Relaxed structures: LuVO4

In LuVO4, one Lu atom in 4 was replaced by Y or Ba. All runs used one cell of 24 atoms, in which the atoms and the lattice relaxed.

LuVO4 (started in I41/a), relaxed in revPBE0 (our DFT code):
{"group": "C2/c", "cell": {"a": 7.06, "b": 11.131, "c": 4.992, "beta": 134.99}, "sites": [["Lu", "4e", 0, 0.375, 0.25], ["O", "8f", 0.1462, 0.2047, 0.6416], ["O", "8f", 0.2454, 0.4547, 0.8491], ["V", "4e", 0, 0.1249, 0.75]]}

Y substituting for Lu in LuVO4 (I41/a), 1 in 4, relaxed in r2SCAN (our DFT code):
24
Lattice="3.5241 5.5218 -0.0275 3.5241 -5.5218 -0.0275 -0.0559 0 -7.0489" pbc="T T T"
O 4.023 2.265 -6.581
O 4.739 -0.486 -6.537
Lu 2.594 -4.141 -6.188
V 2.594 1.38 -6.188
O 4.689 -3.256 -5.824
O 0.449 -0.486 -5.839
O 2.267 -2.27 -4.811
O 2.978 0.463 -4.785
Lu 4.369 -1.381 -4.449
V 4.369 4.142 -4.448
O 5.748 0.497 -4.12
O 2.939 3.253 -4.076
O 4.025 -3.226 -3.055
O 1.213 -0.498 -2.986
V 2.622 -4.141 -2.664
Y 2.622 1.38 -2.664
O 4.031 -0.498 -2.342
O 4.743 2.296 -2.301
O 6.545 0.497 -1.263
O 2.305 3.253 -1.252
Lu 0.875 -1.381 -0.879
V 4.399 -1.38 -0.907
O 2.977 -2.27 -0.516
O 2.266 0.463 -0.543

Y substituting for Lu in LuVO4 (I41/a), 1 in 4, relaxed in PBEsol (our DFT code):
24
Lattice="3.5115 5.4941 -0.0275 3.5115 -5.4941 -0.0275 -0.0557 0 -7.0238" pbc="T T T"
O 4.014 2.26 -6.558
O 4.723 -0.478 -6.51
Lu 2.585 -4.12 -6.166
V 2.585 1.373 -6.166
O 4.667 -3.234 -5.802
O 0.447 -0.478 -5.823
O 2.265 -2.264 -4.795
O 2.968 0.457 -4.762
Lu 4.354 -1.374 -4.433
V 4.354 4.121 -4.431
O 5.727 0.489 -4.111
O 2.924 3.231 -4.059
O 4.017 -3.205 -3.044
O 1.21 -0.489 -2.97
V 2.613 -4.121 -2.655
Y 2.613 1.373 -2.655
O 4.015 -0.489 -2.339
O 4.72 2.289 -2.293
O 6.522 0.489 -1.253
O 2.302 3.231 -1.25
Lu 0.872 -1.374 -0.876
V 4.384 -1.373 -0.905
O 2.961 -2.264 -0.514
O 2.257 0.457 -0.547

Y substituting for Lu in LuVO4 (I41/a), 1 in 4, relaxed in SG4 (VASP):
24
Lattice="3.5188 5.5065 -0.0276 3.5188 -5.5065 -0.0276 -0.0556 0 -7.0379" pbc="T T T"
O 4.02 2.266 -6.571
O 4.732 -0.479 -6.525
Lu 2.59 -4.13 -6.179
V 2.59 1.376 -6.179
O 4.68 -3.24 -5.814
O 0.449 -0.479 -5.832
O 2.268 -2.27 -4.803
O 2.975 0.461 -4.77
Lu 4.363 -1.377 -4.44
V 4.363 4.13 -4.439
O 5.739 0.488 -4.117
O 2.933 3.237 -4.063
O 4.027 -3.215 -3.05
O 1.217 -0.488 -2.978
V 2.618 -4.129 -2.66
Y 2.618 1.376 -2.66
O 4.019 -0.488 -2.342
O 4.728 2.291 -2.297
O 6.535 0.488 -1.258
O 2.304 3.237 -1.257
Lu 0.873 -1.377 -0.879
V 4.392 -1.377 -0.908
O 2.261 0.461 -0.55
O 2.968 -2.27 -0.517

Y substituting for Lu in LuVO4 (I41/a), 1 in 4, relaxed in r2SCAN+D3(BJ)-ATM (our DFT code):
24
Lattice="3.517 5.5053 -0.0275 3.517 -5.5053 -0.0275 -0.0558 0 -7.0347" pbc="T T T"
O 4.017 2.261 -6.566
O 4.728 -0.482 -6.522
Lu 2.589 -4.129 -6.176
V 2.589 1.376 -6.176
O 4.677 -3.244 -5.813
O 0.45 -0.482 -5.829
O 2.265 -2.265 -4.8
O 2.97 0.459 -4.773
Lu 4.36 -1.376 -4.44
V 4.36 4.129 -4.439
O 5.738 0.493 -4.114
O 2.931 3.241 -4.07
O 4.019 -3.213 -3.047
O 1.208 -0.494 -2.978
V 2.617 -4.129 -2.659
Y 2.617 1.376 -2.659
O 4.025 -0.494 -2.339
O 4.732 2.292 -2.298
O 6.53 0.493 -1.258
O 2.302 3.241 -1.248
Lu 0.873 -1.376 -0.877
V 4.39 -1.376 -0.905
O 2.969 -2.265 -0.517
O 2.263 0.459 -0.544

Y substituting for Lu in LuVO4 (I41/a), 1 in 4, relaxed in HSE06 (our DFT code):
24
Lattice="3.5218 5.5466 -0.0277 3.5218 -5.5466 -0.0277 -0.0556 0 -7.044" pbc="T T T"
O 4.005 2.267 -6.581
O 4.739 -0.498 -6.548
Lu 2.593 -4.16 -6.184
V 2.593 1.385 -6.184
O 4.702 -3.279 -5.815
O 0.446 -0.498 -5.82
O 2.252 -2.271 -4.811
O 2.984 0.481 -4.79
Lu 4.367 -1.387 -4.444
V 4.366 4.16 -4.443
O 5.741 0.507 -4.102
O 2.953 3.276 -4.06
O 4.015 -3.256 -3.058
O 1.225 -0.507 -2.999
V 2.621 -4.158 -2.662
Y 2.621 1.386 -2.662
O 4.016 -0.507 -2.325
O 4.748 2.291 -2.294
O 6.544 0.507 -1.278
O 2.288 3.276 -1.265
Lu 0.874 -1.387 -0.881
V 4.397 -1.386 -0.909
O 2.989 -2.271 -0.513
O 2.257 0.481 -0.535

Y substituting for Lu in LuVO4 (I41/a), 1 in 4, relaxed in revPBE0 (our DFT code):
24
Lattice="3.5378 5.5857 -0.0278 3.5378 -5.5857 -0.0278 -0.0559 0 -7.0762" pbc="T T T"
O 4.763 -0.507 -6.582
O 4.019 2.278 -6.614
Lu 2.604 -4.189 -6.212
V 2.604 1.394 -6.212
O 4.727 -3.308 -5.839
O 0.446 -0.507 -5.843
O 2.259 -2.282 -4.835
O 3 0.491 -4.815
Lu 4.387 -1.396 -4.464
V 4.386 4.19 -4.463
O 5.765 0.516 -4.117
O 2.97 3.305 -4.075
O 4.03 -3.284 -3.074
O 1.234 -0.515 -3.016
V 2.632 -4.187 -2.674
Y 2.632 1.396 -2.674
O 4.031 -0.515 -2.332
O 4.773 2.301 -2.302
O 6.575 0.516 -1.287
O 2.295 3.305 -1.274
Lu 0.878 -1.396 -0.885
V 4.417 -1.396 -0.914
O 3.006 -2.282 -0.514
O 2.264 0.491 -0.534

Ba substituting for Lu in LuVO4 (I41/a), 1 in 4, spin-polarized, relaxed in r2SCAN (our DFT code):
24
Lattice="3.5493 5.7387 0.0128 3.5493 -5.7387 0.0128 -0.138 0 -7.207" pbc="T T T"
O 3.96 2.243 -6.73
O 4.77 -0.468 -6.568
Lu 2.541 -4.285 -6.297
V 2.541 1.346 -6.297
O 0.312 -0.468 -6.026
O 4.672 -3.496 -5.85
O 2.156 -2.327 -4.999
O 2.92 0.3 -4.996
V 0.783 -1.394 -4.562
Lu 4.328 -1.442 -4.497
O 2.889 3.496 -4.316
O 5.659 0.624 -4.129
O 3.87 -3.232 -3.169
O 1.076 -0.662 -3.058
V 2.61 -4.256 -2.693
Ba 2.61 1.446 -2.693
O 4.144 -0.662 -2.328
O 4.9 2.507 -2.204
O 6.66 0.624 -1.231
O 2.331 3.496 -1.07
Lu 0.893 -1.442 -0.889
V 4.437 -1.394 -0.824
O 3.064 -2.327 -0.387
O 2.3 0.3 -0.39

Ba substituting for Lu in LuVO4 (I41/a), 1 in 4, spin-polarized, relaxed in PBEsol (our DFT code):
24
Lattice="3.5537 5.6866 -0.0049 3.5537 -5.6866 -0.0049 -0.1026 0 -7.1473" pbc="T T T"
O 4.012 2.253 -6.694
O 4.785 -0.456 -6.573
Lu 2.575 -4.256 -6.258
V 2.575 1.369 -6.258
O 0.366 -0.456 -5.942
O 4.692 -3.433 -5.826
O 2.209 -2.317 -4.963
O 2.968 0.325 -4.966
Lu 4.364 -1.427 -4.508
V 4.352 4.289 -4.534
O 2.904 3.441 -4.287
O 5.685 0.597 -4.136
O 3.892 -3.207 -3.153
O 1.085 -0.649 -3.026
V 2.627 -4.232 -2.684
Ba 2.627 1.422 -2.684
O 4.169 -0.649 -2.341
O 4.915 2.479 -2.22
O 6.676 0.597 -1.242
O 2.35 3.441 -1.081
Lu 0.889 -1.427 -0.859
V 4.455 -1.398 -0.838
O 3.044 -2.317 -0.405
O 2.285 0.325 -0.402

Ba substituting for Lu in LuVO4 (I41/a), 1 in 4, spin-polarized, relaxed in r2SCAN+D3(BJ)-ATM (our DFT code):
24
Lattice="3.5397 5.7175 0.0144 3.5397 -5.7175 0.0144 -0.1411 0 -7.1998" pbc="T T T"
O 3.95 2.241 -6.72
O 4.758 -0.466 -6.554
Lu 2.531 -4.266 -6.289
V 2.531 1.345 -6.289
O 0.305 -0.466 -6.024
O 4.653 -3.477 -5.844
O 2.151 -2.32 -4.99
O 2.902 0.298 -4.989
V 0.781 -1.387 -4.557
Lu 4.314 -1.436 -4.49
O 2.881 3.478 -4.314
O 5.641 0.616 -4.125
O 3.859 -3.221 -3.163
O 1.069 -0.657 -3.052
V 2.602 -4.247 -2.689
Ba 2.602 1.441 -2.689
O 4.135 -0.657 -2.326
O 4.885 2.496 -2.201
O 6.642 0.616 -1.224
O 2.323 3.478 -1.064
Lu 0.889 -1.436 -0.888
V 4.423 -1.387 -0.821
O 3.052 -2.32 -0.388
O 2.301 0.298 -0.389
